Relaxed structures: HgCl

In HgCl, every Hg atom was replaced by Li or In. Each began in the structure of HgCl, and the atoms and the lattice relaxed within its symmetry.

HgCl (I4/mmm), relaxed in rev-vdW-DF2 (Quantum ESPRESSO):
{"group": "I4/mmm", "cell": {"a": 4.486, "c": 11.024}, "sites": [["Cl", "4e", 0, 0, 0.3403], ["Hg", "4e", 0, 0, 0.117]]}

InCl (I4/mmm), unstable to distortion according to a learned potential, relaxed in rev-vdW-DF2 (Quantum ESPRESSO):
{"group": "I4/mmm", "cell": {"a": 4.37, "c": 14.07}, "sites": [["Cl", "4e", 0, 0, 0.3348], ["In", "4e", 0, 0, 0.1296]]}

InCl (I4/mmm), unstable to distortion according to a learned potential, relaxed in LDA (VASP):
{"group": "I4/mmm", "cell": {"a": 4.181, "c": 13.744}, "sites": [["Cl", "4e", 0, 0, 0.3318], ["In", "4e", 0, 0, 0.1261]]}

InCl (I4/mmm), unstable to distortion according to a learned potential, relaxed in r2SCAN+rVV10 (VASP):
{"group": "I4/mmm", "cell": {"a": 4.269, "c": 14.411}, "sites": [["Cl", "4e", 0, 0, 0.3252], ["In", "4e", 0, 0, 0.1283]]}

InCl (I4/mmm), held on the lattice of HgCl, relaxed in rev-vdW-DF2 (Quantum ESPRESSO):
{"group": "I4/mmm", "cell": {"a": 4.487, "c": 11.023}, "sites": [["Cl", "4e", 0, 0, 0.3686], ["In", "4e", 0, 0, 0.133]]}
